Relaxed structures: Ga2AlNAs2

One point defect at a time was put into Ga2AlNAs2: Al vacancy; As vacancy (next to 1 Al and 3 Ga). The perfect cell has 36 atoms. Its lattice was held, and the atoms relaxed.

Ga2AlNAs2 (Cm), relaxed in r2SCAN+D4:
{"group": "Cm", "cell": {"a": 12.323, "b": 3.725, "c": 5.177, "beta": 114.57}, "sites": [["Al", "2a", 0.1943, 0.5, 0.6574], ["As", "2a", 0.1691, 0, 0.9206], ["As", "2a", 0.4979, 0, 0.2532], ["Ga", "2a", 0.3324, 0, 0.39], ["Ga", "2a", 0.4749, 0.5, 0.9427], ["N", "2a", 0.3314, 0.5, 0.5861]]}

A neutral Al vacancy in Ga2AlNAs2 (Cm), 36-atom cell, relaxed in r2SCAN (doubtful: the result may have an error that comes from the set-up or the analysis):
35
Lattice="-3.9771 -5.6114 -4.7622 -3.9771 5.6114 -4.7622 4.4095 0 -9.4126" pbc="T T T"
Al -2.591 -1.878 -15.833
Al -2.591 1.878 -15.833
As -3.466 0 -14.546
As -0.11 -3.706 -13.016
As -0.11 3.706 -13.016
As -0.214 0 -12.94
Ga -2.549 0 -12.303
N -2.967 -1.924 -11.42
N -2.967 1.924 -11.42
Al -4.806 -2.029 -11.134
Al 1.364 0 -11.05
Al -4.806 2.029 -11.134
As -5.67 0 -9.931
As 0.457 -1.873 -9.792
As 0.457 1.873 -9.792
Ga -2.007 -1.817 -9.722
Ga -2.007 1.817 -9.722
As -2.389 -3.725 -8.26
As -2.389 3.725 -8.26
As -2.285 0 -8.121
Ga -4.667 0 -7.709
Ga 1.482 -1.745 -7.571
Ga 1.482 1.745 -7.571
N -5.163 -1.883 -6.752
N -5.163 1.883 -6.752
N 1.308 0 -6.715
As -1.718 -1.473 -5.177
As -1.718 1.473 -5.177
Ga -4.148 -1.819 -5.075
Ga -4.148 1.819 -5.075
Ga 2.044 0 -4.989
Ga -0.777 -1.826 -2.9
Ga -0.777 1.826 -2.9
N -1.194 0 -1.929
Ga -0.156 0 -0.275

A neutral Al vacancy in Ga2AlNAs2 (Cm), 36-atom cell, relaxed in PBEsol (doubtful: the result may have an error that comes from the set-up or the analysis):
35
Lattice="-3.979 -5.596 -4.7583 -3.979 5.596 -4.7583 4.4039 0 -9.3985" pbc="T T T"
Al -2.59 -1.873 -15.821
Al -2.59 1.873 -15.821
As -3.477 0 -14.523
As -0.125 -3.691 -12.996
As -0.125 3.691 -12.996
As -0.22 0 -12.93
Ga -2.559 0 -12.277
N -2.967 -1.914 -11.406
N -2.967 1.914 -11.406
Al -4.813 -2.027 -11.115
Al -4.813 2.027 -11.115
Al 1.363 0 -11.043
As -5.679 0 -9.914
As 0.439 -1.87 -9.773
As 0.439 1.87 -9.773
Ga -2.023 -1.796 -9.701
Ga -2.023 1.796 -9.701
As -2.395 -3.713 -8.247
As -2.395 3.713 -8.247
As -2.253 0 -8.048
Ga -4.657 0 -7.699
Ga 1.467 -1.751 -7.549
Ga 1.467 1.751 -7.549
N -5.155 -1.882 -6.761
N -5.155 1.882 -6.761
N 1.286 0 -6.703
As -1.71 -1.437 -5.198
As -1.71 1.437 -5.198
Ga -4.137 -1.818 -5.089
Ga -4.137 1.818 -5.089
Ga 2.036 0 -4.982
Ga -0.79 -1.823 -2.907
Ga -0.79 1.823 -2.907
N -1.187 0 -1.938
Ga -0.162 0 -0.28

A neutral Al vacancy in Ga2AlNAs2 (Cm), 36-atom cell, relaxed in r2SCAN+D4 (doubtful: the result may have an error that comes from the set-up or the analysis):
35
Lattice="-3.9649 -5.5879 -4.7447 -3.9649 5.5879 -4.7447 4.3923 0 -9.3751" pbc="T T T"
Al -2.587 -1.869 -15.775
Al -2.587 1.869 -15.775
As -3.461 0 -14.49
As -0.114 -3.689 -12.965
As -0.114 3.689 -12.965
As -0.218 0 -12.89
Ga -2.546 0 -12.254
N -2.958 -1.916 -11.378
N -2.958 1.916 -11.378
Al -4.793 -2.023 -11.091
Al -4.793 2.023 -11.091
Al 1.355 0 -11.008
As -5.65 0 -9.894
As 0.452 -1.867 -9.752
As 0.452 1.867 -9.752
Ga -2.001 -1.808 -9.683
Ga -2.001 1.808 -9.683
As -2.384 -3.709 -8.226
As -2.384 3.709 -8.226
As -2.272 0 -8.079
Ga -4.651 0 -7.679
Ga 1.473 -1.741 -7.538
Ga 1.473 1.741 -7.538
N -5.145 -1.875 -6.732
N 1.288 0 -6.686
N -5.145 1.875 -6.732
As -1.709 -1.454 -5.163
As -1.709 1.454 -5.163
Ga -4.131 -1.811 -5.06
Ga -4.131 1.811 -5.06
Ga 2.033 0 -4.968
Ga -0.777 -1.819 -2.89
Ga -0.777 1.819 -2.89
N -1.19 0 -1.924
Ga -0.153 0 -0.274

A neutral As vacancy (next to 1 Al and 3 Ga) in Ga2AlNAs2 (Cm), 36-atom cell, relaxed in r2SCAN:
35
Lattice="-3.9771 -5.6114 -4.7622 -3.9771 5.6114 -4.7622 4.4095 0 -9.4126" pbc="T T T"
Al -2.612 -1.934 -15.83
Al -2.612 1.934 -15.83
As -3.425 0 -14.636
As -0.157 -3.728 -12.978
As -0.131 0 -13.005
As -0.157 3.728 -12.978
Ga -2.494 0 -12.404
Ga -2.496 -3.694 -12.33
Ga -2.496 3.694 -12.33
N -2.96 -1.806 -11.448
N -2.96 1.806 -11.448
Al -4.816 -1.852 -11.183
Al -4.816 1.852 -11.183
Al 1.397 0 -11.03
As -5.678 0 -9.906
As 0.43 -1.833 -9.775
As 0.43 1.833 -9.775
Ga -2.036 -1.467 -9.713
Ga -2.036 1.467 -9.713
As -2.364 -3.593 -8.353
As -2.364 3.593 -8.353
Ga -4.492 0 -7.694
N -5.184 -2.043 -6.724
N -5.184 2.043 -6.724
N 1.056 0 -6.644
Al -0.685 0 -6.065
As -1.733 -1.907 -5.156
As -1.733 1.907 -5.156
Ga -4.194 -1.882 -5.061
Ga -4.194 1.882 -5.061
Ga 2.099 0 -4.961
Ga -0.717 -1.833 -2.874
Ga -0.717 1.833 -2.874
N -1.16 0 -1.965
Ga -0.181 0 -0.25

A neutral As vacancy (next to 1 Al and 3 Ga) in Ga2AlNAs2 (Cm), 36-atom cell, relaxed in PBEsol:
35
Lattice="-3.979 -5.596 -4.7583 -3.979 5.596 -4.7583 4.4039 0 -9.3985" pbc="T T T"
Al -2.609 -1.931 -15.817
Al -2.609 1.931 -15.817
As -3.438 0 -14.621
As -0.168 -3.716 -12.959
As -0.133 0 -12.974
As -0.168 3.716 -12.959
Ga -2.501 0 -12.388
Ga -2.509 -3.682 -12.303
Ga -2.509 3.682 -12.303
N -2.955 -1.798 -11.437
N -2.955 1.798 -11.437
Al -4.816 -1.842 -11.181
Al -4.816 1.842 -11.181
Al 1.401 0 -11
As -5.678 0 -9.881
As 0.41 -1.836 -9.753
As 0.41 1.836 -9.753
Ga -2.056 -1.431 -9.692
Ga -2.056 1.431 -9.692
As -2.366 -3.574 -8.353
As -2.366 3.574 -8.353
Ga -4.496 0 -7.661
N -5.17 -2.019 -6.735
N -5.17 2.019 -6.735
N 1.053 0 -6.647
Al -0.707 0 -6.09
Ga -4.197 -1.872 -5.062
As -1.741 -1.909 -5.146
Ga -4.197 1.872 -5.062
As -1.741 1.909 -5.146
Ga 2.084 0 -4.96
Ga -0.714 -1.823 -2.871
Ga -0.714 1.823 -2.871
N -1.149 0 -1.968
Ga -0.177 0 -0.253

A neutral As vacancy (next to 1 Al and 3 Ga) in Ga2AlNAs2 (Cm), 36-atom cell, relaxed in r2SCAN+D4:
35
Lattice="-3.9649 -5.5879 -4.7447 -3.9649 5.5879 -4.7447 4.3923 0 -9.3751" pbc="T T T"
Al -2.608 -1.924 -15.771
Al -2.608 1.924 -15.771
As -3.421 0 -14.578
As -0.161 -3.712 -12.93
As -0.132 0 -12.948
As -0.161 3.712 -12.93
Ga -2.488 0 -12.355
Ga -2.491 -3.677 -12.279
Ga -2.491 3.677 -12.279
N -2.949 -1.798 -11.402
N -2.949 1.798 -11.402
Al -4.801 -1.843 -11.143
Al -4.801 1.843 -11.143
Al 1.392 0 -10.982
As -5.657 0 -9.862
As 0.425 -1.828 -9.734
Ga -2.032 -1.446 -9.667
Ga -2.032 1.446 -9.667
As 0.425 1.828 -9.734
As -2.357 -3.573 -8.322
As -2.357 3.573 -8.322
Ga -4.488 0 -7.656
N -5.163 -2.014 -6.709
N -5.163 2.014 -6.709
N 1.051 0 -6.624
Al -0.693 0 -6.059
As -1.73 -1.899 -5.138
As -1.73 1.899 -5.138
Ga -4.18 -1.869 -5.042
Ga -4.18 1.869 -5.042
Ga 2.087 0 -4.941
Ga -0.715 -1.827 -2.867
Ga -0.715 1.827 -2.867
N -1.153 0 -1.961
Ga -0.178 0 -0.249
